Relaxed structures: Zr6IrTe2

In Zr6IrTe2, a fraction x of the Te atoms was replaced by Se. Every composition used one cell of 18 atoms with 4 of these sites, and the atoms and the lattice relaxed.

Zr6IrTe2 (P-62m), relaxed in r2SCAN (VASP):
{"group": "P-62m", "cell": {"a": 7.821, "c": 3.705}, "sites": [["Ir", "1a", 0, 0, 0], ["Te", "2d", "1/3", "2/3", 0.5], ["Zr", "3f", 0, 0.4075, 0], ["Zr", "3g", 0, 0.7527, 0.5]]}

Zr6IrTe2 (P-62m), relaxed in PBEsol (VASP):
{"group": "P-62m", "cell": {"a": 7.757, "c": 3.65}, "sites": [["Ir", "1a", 0, 0, 0], ["Te", "2d", "1/3", "2/3", 0.5], ["Zr", "3f", 0, 0.4061, 0], ["Zr", "3g", 0, 0.7508, 0.5]]}

Zr12Ir2Te3Se (P-6), relaxed in PBEsol (VASP):
{"group": "P-6", "cell": {"a": 7.694, "c": 7.273}, "sites": [["Ir", "2g", 0, 0, 0.2542], ["Se", "1f", "2/3", "1/3", 0.5], ["Te", "1c", "1/3", "2/3", 0], ["Te", "1d", "1/3", "2/3", 0.5], ["Te", "1e", "2/3", "1/3", 0], ["Zr", "3j", 0.2484, 0.2481, 0], ["Zr", "3k", 0.257, 0.2512, 0.5], ["Zr", "6l", 0.4126, 0.0081, 0.2553]]}

Zr6IrTeSe (P-62c), relaxed in PBEsol (VASP):
{"group": "P-62c", "cell": {"a": 7.628, "c": 7.258}, "sites": [["Ir", "2a", 0, 0, 0], ["Se", "2c", "1/3", "2/3", 0.25], ["Te", "2d", "1/3", "2/3", 0.75], ["Zr", "6g", 0, 0.4107, 0], ["Zr", "6h", 0.0065, 0.7501, 0.25]]}

Zr12Ir2TeSe3 (P-6), relaxed in PBEsol (VASP):
{"group": "P-6", "cell": {"a": 7.561, "c": 7.223}, "sites": [["Ir", "2i", "2/3", "1/3", 0.254], ["Se", "1b", 0, 0, 0.5], ["Se", "1c", "1/3", "2/3", 0], ["Se", "1d", "1/3", "2/3", 0.5], ["Te", "1a", 0, 0, 0], ["Zr", "3j", 0.4178, 0.3405, 0], ["Zr", "3k", 0.4085, 0.3332, 0.5], ["Zr", "6l", 0.0847, 0.3437, 0.2545]]}

Zr6IrSe2 (P-62m), relaxed in PBEsol (VASP):
{"group": "P-62m", "cell": {"a": 7.489, "c": 3.601}, "sites": [["Ir", "1a", 0, 0, 0], ["Se", "2d", "1/3", "2/3", 0.5], ["Zr", "3f", 0, 0.4146, 0], ["Zr", "3g", 0, 0.7428, 0.5]]}
